Relaxed structures: Sr2Ni4SnAs3

In Sr2Ni4SnAs3, one Sn atom in 4 was replaced by Ga, Pb or Bi. All runs used one cell of 40 atoms, in which the atoms and the lattice relaxed.

Sr2Ni4SnAs3 (P-4m2), relaxed in r2SCAN:
{"group": "P-4m2", "cell": {"a": 4.242, "c": 9.96}, "sites": [["As", "1d", 0, 0, 0.5], ["As", "2g", 0, 0.5, 0.8785], ["Ni", "1a", 0, 0, 0], ["Ni", "1b", 0.5, 0.5, 0], ["Ni", "2g", 0, 0.5, 0.6357], ["Sn", "1c", 0.5, 0.5, 0.5], ["Sr", "2g", 0, 0.5, 0.2378]]}

Sr2Ni4SnAs3 (P-4m2), relaxed in PBEsol:
{"group": "P-4m2", "cell": {"a": 4.202, "c": 9.898}, "sites": [["As", "1d", 0, 0, 0.5], ["As", "2g", 0, 0.5, 0.8783], ["Ni", "1a", 0, 0, 0], ["Ni", "1b", 0.5, 0.5, 0], ["Ni", "2g", 0, 0.5, 0.6376], ["Sn", "1c", 0.5, 0.5, 0.5], ["Sr", "2g", 0, 0.5, 0.2376]]}

Sr2Ni4SnAs3 (P-4m2), relaxed in r2SCAN+rVV10:
{"group": "P-4m2", "cell": {"a": 4.223, "c": 9.922}, "sites": [["As", "1d", 0, 0, 0.5], ["As", "2g", 0, 0.5, 0.8782], ["Ni", "1a", 0, 0, 0], ["Ni", "1b", 0.5, 0.5, 0], ["Ni", "2g", 0, 0.5, 0.6359], ["Sn", "1c", 0.5, 0.5, 0.5], ["Sr", "2g", 0, 0.5, 0.238]]}

Sr2Ni4SnAs3 (P-4m2), relaxed in HSE06:
{"group": "P-4m2", "cell": {"a": 4.243, "c": 9.897}, "sites": [["As", "1d", 0, 0, 0.5], ["As", "2g", 0, 0.5, 0.8829], ["Ni", "1a", 0, 0, 0], ["Ni", "1b", 0.5, 0.5, 0], ["Ni", "2g", 0, 0.5, 0.6354], ["Sn", "1c", 0.5, 0.5, 0.5], ["Sr", "2g", 0, 0.5, 0.2369]]}

Sr2Ni4SnAs3 (P-4m2), relaxed in HSE12s:
{"group": "P-4m2", "cell": {"a": 4.262, "c": 9.805}, "sites": [["As", "1d", 0, 0, 0.5], ["As", "2g", 0, 0.5, 0.8873], ["Ni", "1a", 0, 0, 0], ["Ni", "1b", 0.5, 0.5, 0], ["Ni", "2g", 0, 0.5, 0.634], ["Sn", "1c", 0.5, 0.5, 0.5], ["Sr", "2g", 0, 0.5, 0.2372]]}

Ga substituting for Sn in Sr2Ni4SnAs3 (P-4m2), 1 in 4, relaxed in r2SCAN:
{"group": "I-4m2", "cell": {"a": 8.445, "c": 19.861}, "sites": [["As", "8h", 0.2453, 0.2547, 0.25], ["As", "8i", 0, 0.2496, 0.5612], ["As", "8i", 0, 0.2508, 0.0614], ["Ga", "2c", 0, 0.5, 0.25], ["Ni", "2a", 0, 0, 0], ["Ni", "2b", 0, 0, 0.5], ["Ni", "4f", 0, 0.5, 0.5004], ["Ni", "8g", 0.2496, 0.2496, 0.5], ["Ni", "8i", 0, 0.2491, 0.6829], ["Ni", "8i", 0, 0.2581, 0.1844], ["Sn", "2d", 0, 0.5, 0.75], ["Sn", "4e", 0, 0, 0.249], ["Sr", "8i", 0, 0.2497, 0.8805], ["Sr", "8i", 0, 0.2517, 0.3796]]}

Ga substituting for Sn in Sr2Ni4SnAs3 (P-4m2), 1 in 4, relaxed in PBEsol:
{"group": "I-4m2", "cell": {"a": 8.366, "c": 19.73}, "sites": [["As", "8h", 0.2453, 0.2547, 0.25], ["As", "8i", 0, 0.2496, 0.5613], ["As", "8i", 0, 0.2507, 0.0615], ["Ga", "2c", 0, 0.5, 0.25], ["Ni", "2a", 0, 0, 0], ["Ni", "2b", 0, 0, 0.5], ["Ni", "4f", 0, 0.5, 0.5004], ["Ni", "8g", 0.2498, 0.2498, 0.5], ["Ni", "8i", 0, 0.249, 0.6821], ["Ni", "8i", 0, 0.2583, 0.1833], ["Sn", "2d", 0, 0.5, 0.75], ["Sn", "4e", 0, 0, 0.2487], ["Sr", "8i", 0, 0.2498, 0.8806], ["Sr", "8i", 0, 0.2515, 0.3797]]}

Ga substituting for Sn in Sr2Ni4SnAs3 (P-4m2), 1 in 4, relaxed in HSE06:
{"group": "I-4m2", "cell": {"a": 8.46, "c": 19.702}, "sites": [["As", "8h", 0.2461, 0.2539, 0.25], ["As", "8i", 0, 0.2495, 0.5589], ["As", "8i", 0, 0.2508, 0.0594], ["Ga", "2c", 0, 0.5, 0.25], ["Ni", "2a", 0, 0, 0], ["Ni", "2b", 0, 0, 0.5], ["Ni", "4f", 0, 0.5, 0.5003], ["Ni", "8g", 0.2495, 0.2495, 0.5], ["Ni", "8i", 0, 0.2494, 0.6828], ["Ni", "8i", 0, 0.2575, 0.1845], ["Sn", "2d", 0, 0.5, 0.75], ["Sn", "4e", 0, 0, 0.2493], ["Sr", "8i", 0, 0.2494, 0.881], ["Sr", "8i", 0, 0.2514, 0.38]]}

Ga substituting for Sn in Sr2Ni4SnAs3 (P-4m2), 1 in 4, relaxed in HSE12s:
{"group": "I-4m2", "cell": {"a": 8.497, "c": 19.526}, "sites": [["As", "8h", 0.2465, 0.2535, 0.25], ["As", "8i", 0, 0.2493, 0.5567], ["As", "8i", 0, 0.2506, 0.0571], ["Ga", "2c", 0, 0.5, 0.25], ["Ni", "2a", 0, 0, 0], ["Ni", "2b", 0, 0, 0.5], ["Ni", "4f", 0, 0.5, 0.5003], ["Ni", "8g", 0.2494, 0.2494, 0.5], ["Ni", "8i", 0, 0.2495, 0.6836], ["Ni", "8i", 0, 0.2574, 0.1857], ["Sn", "2d", 0, 0.5, 0.75], ["Sn", "4e", 0, 0, 0.2494], ["Sr", "8i", 0, 0.2493, 0.881], ["Sr", "8i", 0, 0.2516, 0.38]]}

Pb substituting for Sn in Sr2Ni4SnAs3 (P-4m2), 1 in 4, relaxed in r2SCAN:
{"group": "I-4m2", "cell": {"a": 8.509, "c": 19.923}, "sites": [["As", "8h", 0.2476, 0.2524, 0.75], ["As", "8i", 0, 0.25, 0.5606], ["As", "8i", 0, 0.2502, 0.0602], ["Ni", "2a", 0, 0, 0], ["Ni", "2b", 0, 0, 0.5], ["Ni", "4f", 0, 0.5, 0.0001], ["Ni", "8g", 0.2496, 0.2496, 0.5], ["Ni", "8i", 0, 0.2446, 0.1803], ["Ni", "8i", 0, 0.2508, 0.6822], ["Pb", "2c", 0, 0.5, 0.25], ["Sn", "2d", 0, 0.5, 0.75], ["Sn", "4e", 0, 0, 0.2504], ["Sr", "8i", 0, 0.2494, 0.3814], ["Sr", "8i", 0, 0.2503, 0.8815]]}

Pb substituting for Sn in Sr2Ni4SnAs3 (P-4m2), 1 in 4, relaxed in PBEsol:
{"group": "I-4m2", "cell": {"a": 8.427, "c": 19.808}, "sites": [["As", "8h", 0.2478, 0.2522, 0.75], ["As", "8i", 0, 0.25, 0.5607], ["As", "8i", 0, 0.2501, 0.0604], ["Ni", "2a", 0, 0, 0], ["Ni", "2b", 0, 0, 0.5], ["Ni", "4f", 0, 0.5, 0.0001], ["Ni", "8g", 0.2497, 0.2497, 0.5], ["Ni", "8i", 0, 0.2447, 0.1797], ["Ni", "8i", 0, 0.2508, 0.6811], ["Pb", "2c", 0, 0.5, 0.25], ["Sn", "2d", 0, 0.5, 0.75], ["Sn", "4e", 0, 0, 0.2507], ["Sr", "8i", 0, 0.2496, 0.3815], ["Sr", "8i", 0, 0.2502, 0.8815]]}

Pb substituting for Sn in Sr2Ni4SnAs3 (P-4m2), 1 in 4, relaxed in HSE06:
{"group": "I-4m2", "cell": {"a": 8.518, "c": 19.774}, "sites": [["As", "8h", 0.2477, 0.2523, 0.75], ["As", "8i", 0, 0.2501, 0.5582], ["As", "8i", 0, 0.2506, 0.0577], ["Ni", "2a", 0, 0, 0], ["Ni", "2b", 0, 0, 0.5], ["Ni", "4f", 0, 0.5, 0], ["Ni", "8g", 0.2498, 0.2498, 0.5], ["Ni", "8i", 0, 0.2438, 0.1796], ["Ni", "8i", 0, 0.2509, 0.6821], ["Pb", "2c", 0, 0.5, 0.25], ["Sn", "2d", 0, 0.5, 0.75], ["Sn", "4e", 0, 0, 0.2504], ["Sr", "8i", 0, 0.2493, 0.3816], ["Sr", "8i", 0, 0.2507, 0.8817]]}

Pb substituting for Sn in Sr2Ni4SnAs3 (P-4m2), 1 in 4, relaxed in HSE12s:
{"group": "I-4m2", "cell": {"a": 8.556, "c": 19.585}, "sites": [["As", "8h", 0.2478, 0.2522, 0.75], ["As", "8i", 0, 0.2498, 0.5561], ["As", "8i", 0, 0.2508, 0.0555], ["Ni", "2a", 0, 0, 0], ["Ni", "2b", 0, 0, 0.5], ["Ni", "4f", 0, 0.5, 0.5001], ["Ni", "8g", 0.2498, 0.2498, 0.5], ["Ni", "8i", 0, 0.2435, 0.1796], ["Ni", "8i", 0, 0.2509, 0.683], ["Pb", "2c", 0, 0.5, 0.25], ["Sn", "2d", 0, 0.5, 0.75], ["Sn", "4e", 0, 0, 0.2502], ["Sr", "8i", 0, 0.2492, 0.3815], ["Sr", "8i", 0, 0.2511, 0.8815]]}

Bi substituting for Sn in Sr2Ni4SnAs3 (P-4m2), 1 in 4, relaxed in r2SCAN:
{"group": "I-4m2", "cell": {"a": 8.524, "c": 19.892}, "sites": [["As", "8h", 0.2457, 0.2543, 0.75], ["As", "8i", 0, 0.2499, 0.0605], ["As", "8i", 0, 0.2504, 0.5604], ["Bi", "2c", 0, 0.5, 0.25], ["Ni", "2a", 0, 0, 0], ["Ni", "2b", 0, 0, 0.5], ["Ni", "4f", 0, 0.5, 0.0007], ["Ni", "8g", 0.25, 0.25, 0.5], ["Ni", "8i", 0, 0.2443, 0.1814], ["Ni", "8i", 0, 0.2511, 0.6818], ["Sn", "2d", 0, 0.5, 0.75], ["Sn", "4e", 0, 0, 0.251], ["Sr", "8i", 0, 0.2493, 0.3816], ["Sr", "8i", 0, 0.2501, 0.8816]]}

Bi substituting for Sn in Sr2Ni4SnAs3 (P-4m2), 1 in 4, relaxed in PBEsol:
{"group": "I-4m2", "cell": {"a": 8.439, "c": 19.786}, "sites": [["As", "8h", 0.246, 0.254, 0.75], ["As", "8i", 0, 0.2499, 0.0607], ["As", "8i", 0, 0.2504, 0.5605], ["Bi", "2c", 0, 0.5, 0.25], ["Ni", "2a", 0, 0, 0], ["Ni", "2b", 0, 0, 0.5], ["Ni", "4f", 0, 0.5, 0.0006], ["Ni", "8g", 0.2499, 0.2499, 0], ["Ni", "8i", 0, 0.2447, 0.1805], ["Ni", "8i", 0, 0.251, 0.6808], ["Sn", "2d", 0, 0.5, 0.75], ["Sn", "4e", 0, 0, 0.251], ["Sr", "8i", 0, 0.2493, 0.3817], ["Sr", "8i", 0, 0.25, 0.8816]]}

Bi substituting for Sn in Sr2Ni4SnAs3 (P-4m2), 1 in 4, relaxed in r2SCAN+rVV10:
{"group": "I-4m2", "cell": {"a": 8.485, "c": 19.813}, "sites": [["As", "8h", 0.2458, 0.2542, 0.75], ["As", "8i", 0, 0.25, 0.0607], ["As", "8i", 0, 0.2504, 0.5605], ["Bi", "2c", 0, 0.5, 0.25], ["Ni", "2a", 0, 0, 0], ["Ni", "2b", 0, 0, 0.5], ["Ni", "4f", 0, 0.5, 0.0006], ["Ni", "8g", 0.25, 0.25, 0], ["Ni", "8i", 0, 0.2446, 0.1813], ["Ni", "8i", 0, 0.2511, 0.6817], ["Sn", "2d", 0, 0.5, 0.75], ["Sn", "4e", 0, 0, 0.2509], ["Sr", "8i", 0, 0.2493, 0.3814], ["Sr", "8i", 0, 0.25, 0.8815]]}

Bi substituting for Sn in Sr2Ni4SnAs3 (P-4m2), 1 in 4, relaxed in HSE06:
{"group": "I-4m2", "cell": {"a": 8.528, "c": 19.76}, "sites": [["As", "8h", 0.2462, 0.2538, 0.75], ["As", "8i", 0, 0.2502, 0.0579], ["As", "8i", 0, 0.2509, 0.558], ["Bi", "2c", 0, 0.5, 0.25], ["Ni", "2a", 0, 0, 0], ["Ni", "2b", 0, 0, 0.5], ["Ni", "4f", 0, 0.5, 0.0006], ["Ni", "8g", 0.2496, 0.2496, 0.5], ["Ni", "8i", 0, 0.2442, 0.1808], ["Ni", "8i", 0, 0.2511, 0.6818], ["Sn", "2d", 0, 0.5, 0.75], ["Sn", "4e", 0, 0, 0.2508], ["Sr", "8i", 0, 0.2495, 0.3817], ["Sr", "8i", 0, 0.2504, 0.8819]]}

Bi substituting for Sn in Sr2Ni4SnAs3 (P-4m2), 1 in 4, relaxed in HSE12s:
{"group": "I-4m2", "cell": {"a": 8.56, "c": 19.59}, "sites": [["As", "8h", 0.2463, 0.2537, 0.75], ["As", "8i", 0, 0.2504, 0.0559], ["As", "8i", 0, 0.2508, 0.556], ["Bi", "2c", 0, 0.5, 0.25], ["Ni", "2a", 0, 0, 0], ["Ni", "2b", 0, 0, 0.5], ["Ni", "4f", 0, 0.5, 0.0006], ["Ni", "8g", 0.2495, 0.2495, 0.5], ["Ni", "8i", 0, 0.2437, 0.1811], ["Ni", "8i", 0, 0.251, 0.6821], ["Sn", "2d", 0, 0.5, 0.75], ["Sn", "4e", 0, 0, 0.2509], ["Sr", "8i", 0, 0.2498, 0.3815], ["Sr", "8i", 0, 0.2505, 0.8818]]}
